Relaxed structures: RuBr3

Biaxial strain was applied to RuBr3 in the (0001) plane. Positive strain is tensile. The atoms and the rest of the lattice relaxed, so that the only stress is the imposed one.

RuBr3 (P63/mcm), relaxed in r2SCAN+D3(BJ) (VASP):
{"group": "P6_3/mcm", "cell": {"a": 6.456, "c": 5.811}, "sites": [["Br", "6g", 0, 0.3146, 0.25], ["Ru", "2b", 0, 0, 0]]}

RuBr3 (P63/mcm), relaxed in LDA (SIESTA):
{"group": "P6_3/mcm", "cell": {"a": 6.102, "c": 5.737}, "sites": [["Br", "6g", 0, 0.3286, 0.25], ["Ru", "2b", 0, 0, 0]]}

RuBr3 (P63/mcm), -2.4% biaxial strain in the (0001) plane, relaxed in r2SCAN+D3(BJ) (VASP):
{"group": "P6_3/mcm", "cell": {"a": 6.3, "c": 5.843}, "sites": [["Br", "6g", 0, 0.3208, 0.25], ["Ru", "2b", 0, 0, 0]]}

RuBr3 (P63/mcm), -2.4% biaxial strain in the (0001) plane, relaxed in PBE+D3(BJ) (GPAW):
{"group": "P6_3/mcm", "cell": {"a": 6.255, "c": 5.871}, "sites": [["Br", "6g", 0, 0.3233, 0.25], ["Ru", "2b", 0, 0, 0]]}

RuBr3 (P63/mcm), -2.4% biaxial strain in the (0001) plane, relaxed in LDA (SIESTA):
{"group": "P6_3/mcm", "cell": {"a": 5.957, "c": 5.795}, "sites": [["Br", "6g", 0, 0.3339, 0.25], ["Ru", "2b", 0, 0, 0]]}

RuBr3 (P63/mcm), -1.2% biaxial strain in the (0001) plane, relaxed in r2SCAN+D3(BJ) (VASP):
{"group": "P6_3/mcm", "cell": {"a": 6.377, "c": 5.825}, "sites": [["Br", "6g", 0, 0.3178, 0.25], ["Ru", "2b", 0, 0, 0]]}

RuBr3 (P63/mcm), -1.2% biaxial strain in the (0001) plane, relaxed in PBE+D3(BJ) (GPAW):
{"group": "P6_3/mcm", "cell": {"a": 6.331, "c": 5.852}, "sites": [["Br", "6g", 0, 0.3203, 0.25], ["Ru", "2b", 0, 0, 0]]}

RuBr3 (P63/mcm), -1.2% biaxial strain in the (0001) plane, relaxed in LDA (SIESTA):
{"group": "P6_3/mcm", "cell": {"a": 6.03, "c": 5.766}, "sites": [["Br", "6g", 0, 0.3312, 0.25], ["Ru", "2b", 0, 0, 0]]}

RuBr3 (P63/mcm), +1.2% biaxial strain in the (0001) plane, relaxed in r2SCAN+D3(BJ) (VASP):
{"group": "P6_3/mcm", "cell": {"a": 6.532, "c": 5.798}, "sites": [["Br", "6g", 0, 0.3115, 0.25], ["Ru", "2b", 0, 0, 0]]}

RuBr3 (P63/mcm), +1.2% biaxial strain in the (0001) plane, relaxed in PBE+D3(BJ) (GPAW):
{"group": "P6_3/mcm", "cell": {"a": 6.485, "c": 5.823}, "sites": [["Br", "6g", 0, 0.3141, 0.25], ["Ru", "2b", 0, 0, 0]]}

RuBr3 (P63/mcm), +1.2% biaxial strain in the (0001) plane, relaxed in LDA (SIESTA):
{"group": "P6_3/mcm", "cell": {"a": 6.177, "c": 5.711}, "sites": [["Br", "6g", 0, 0.3257, 0.25], ["Ru", "2b", 0, 0, 0]]}

RuBr3 (P63/mcm), +2.4% biaxial strain in the (0001) plane, relaxed in r2SCAN+D3(BJ) (VASP):
{"group": "P6_3/mcm", "cell": {"a": 6.609, "c": 5.788}, "sites": [["Br", "6g", 0, 0.3084, 0.25], ["Ru", "2b", 0, 0, 0]]}

RuBr3 (P63/mcm), +2.4% biaxial strain in the (0001) plane, relaxed in PBE+D3(BJ) (GPAW):
{"group": "P6_3/mcm", "cell": {"a": 6.562, "c": 5.812}, "sites": [["Br", "6g", 0, 0.3109, 0.25], ["Ru", "2b", 0, 0, 0]]}

RuBr3 (P63/mcm), +2.4% biaxial strain in the (0001) plane, relaxed in LDA (SIESTA):
{"group": "P6_3/mcm", "cell": {"a": 6.25, "c": 5.695}, "sites": [["Br", "6g", 0, 0.3226, 0.25], ["Ru", "2b", 0, 0, 0]]}

RuBr3 (P63/mcm), +2.4% biaxial strain in the (0001) plane, other dimensions held, relaxed in r2SCAN+D3(BJ) (VASP):
{"group": "P6_3/mcm", "cell": {"a": 6.609, "c": 5.81}, "sites": [["Br", "6g", 0, 0.308, 0.25], ["Ru", "2b", 0, 0, 0]]}

RuBr3 (P63/mcm), +2.4% biaxial strain in the (0001) plane, other dimensions held, relaxed in PBE+D3(BJ) (GPAW):
{"group": "P6_3/mcm", "cell": {"a": 6.562, "c": 5.837}, "sites": [["Br", "6g", 0, 0.3104, 0.25], ["Ru", "2b", 0, 0, 0]]}

RuBr3 (P63/mcm), +2.4% biaxial strain in the (0001) plane, other dimensions held, relaxed in LDA (SIESTA):
{"group": "P6_3/mcm", "cell": {"a": 6.25, "c": 5.734}, "sites": [["Br", "6g", 0, 0.3217, 0.25], ["Ru", "2b", 0, 0, 0]]}
